Computed properties of BaSrZnSi (R3m)

BaSrZnSi was derived from BaSrZnAl (R3m) by replacing Al by Si.

We optimised the atoms and lattice with plane-wave r2SCAN in our DFT code, keeping the symmetry. For comparison we relaxed it with PBEsol (our DFT code).

Computing times, on virtual CPUs of a shared AMD EPYC server
Method | k-points | One run
r2SCAN (our DFT code) | 10×10×10 | 97 s on 1 CPU
PBEsol (our DFT code) | 10×10×10 | 60 s on 1 CPU
r2SCAN+D3(BJ) (GPAW) | 10×10×10 | not given
HSE06 (our DFT code) | 8×8×8 | 89 s on 6 CPUs
One run is the wall time to compute the 4-atom cell from scratch, at fixed geometry with those k-points, plus any analysis of its bands, orbitals and charges, which differs between methods.

A machine-learned potential finds that this structure, once disturbed, distorts and gains at least 10 meV per atom. The plasma energy is the unscreened one, from the bands' slopes on the Fermi surface, which was sampled on a fine grid of its own, and not on the k-mesh. It is not the plasmon's energy, which is shifted by transitions between bands. Among metals that have been measured, Drude fits to optical data mostly come within 10% of such values for simple and noble metals. They are up to about 40% lower for transition metals and their compounds, and lower still for strongly correlated ones. The mean over directions is a root mean square. The product ρλ of resistivity and mean free path follows from the Fermi surface alone, which was sampled on a fine grid of its own, and not on the k-mesh. It assumes one mean free path λ for all electrons, and gives neither ρ nor λ by itself. The smaller it is, the less resistivity a thin film's or wire's surfaces add. As a guide to real films it is rough: among metals that have been measured, fits to resistivity against thickness match it for some, and are larger for most, at times tenfold. The mean over directions is a harmonic one.

Formation energy (eV/atom): r2SCAN gives −0.390, PBEsol gives −0.346
Volume per atom (Å³): r2SCAN gives 34.75, PBEsol gives 33.20
Drude plasma energy (mean over directions), in eV: PBEsol gives 1.56
Resistivity times mean free path, ρλ (mean over directions), in 10⁻¹⁶ Ω m²: PBEsol gives 56.4

It has no band gap in r2SCAN. It has none in HSE06 either.

At 0 K, PBEsol finds no imaginary vibration at the zone centre.

The crystal is trigonal (R3m). Its primitive cell in POSCAR format:
BaSrZnSi
1.0
-4.3173 0 0
2.1587 -3.7389 0
2.1587 1.2463 8.6121
Si Zn Sr Ba
1 1 1 1
Direct
0.4845 0.2423 0.7268
0.1462 0.5731 0.7193
0.6477 0.8238 0.4715
0.9985 0.9993 0.9978